Crystal record: MgCu2SiS2TeSe (Cm)

This crystal was built from MgCu2SiS2Se2 (Fmm2) by replacing 50% of the Se by Te in an ordered pattern.

Method
We optimised the atoms and lattice with plane-wave HSE06 in VASP, keeping the symmetry. For comparison we relaxed it with r2SCAN (VASP) and the machine-learned potential MACE-MPA-0.

Computing times, on virtual CPUs of a shared Intel Xeon server
Method | k-points | One run
HSE06 (VASP) | 2×2×2 | 5.3 min on 1 CPU
r2SCAN (VASP) | 5×5×5 | 7.1 min on 2 CPUs
LAK (VASP) | 5×5×5 | 12 min on 2 CPUs
HSE12 (VASP) | 3×3×3 | 3.1 min on 16 CPUs
MACE-MPA-0 | n/a | under 1 s on 1 CPU
One run is the wall time to compute the 8-atom cell from scratch, at fixed geometry with those k-points, plus any analysis of its bands, orbitals and charges, which differs between methods. Semilocal runs correct the energies, forces and stresses of HSE06 (VASP) and HSE12 (VASP) for a coarse k-mesh, and a single run's time leaves them out.

Spin-orbit coupling is left out of the properties listed below, though the crystal holds Te. The formation energy's elemental references include the S8 molecule. The HSE06 k-mesh is coarse, which can put its gap about 0.1 eV off.

Properties
Band gap (eV): HSE06 gives 2.03, r2SCAN gives 1.40
Formation energy (eV/atom): HSE06 gives −0.667, r2SCAN gives −0.641, MACE-MPA-0 gives −0.534
Volume per atom (Å³): HSE06 gives 21.72, r2SCAN gives 21.40, MACE-MPA-0 gives 21.99
Bulk modulus (GPa): HSE06 gives 56, r2SCAN gives 67, MACE-MPA-0 gives 57

Local-orbital LDA in the program GPAW disagrees on the band gap, giving 0.78 eV. optPBE-vdW typically makes a semiconductor's gap 1.0 eV too narrow. OptPBE-vdW in the program VASP disagrees on the band gap, giving 0.88 eV.

Stability
At 0 K, PBEsol in the program Quantum ESPRESSO finds no imaginary vibration at the zone centre. Its HSE06 energy of mixing from MgCu2SiS2Se2 and MgCu2SiS2Te2 in the Fmm2 structure is +3 meV/atom.

Structure
The crystal is monoclinic (Cm). Its primitive cell in fractional coordinates:
a, b, c = 6.695, 6.724, 5.661 Å; α, β, γ = 66.15°, 65.31°, 49.91°
Mg 0.8 0.7702 0.2298
Si 0.2616 0.2799 0.7201
S 0.6047 0.1738 0.3893
S 0.1677 0.6107 0.8262
Cu 0.5081 0.4828 0.9928
Cu 0.9838 0.0072 0.5172
Te 0.3683 0.8995 0.1005
Se 0.9063 0.3763 0.6237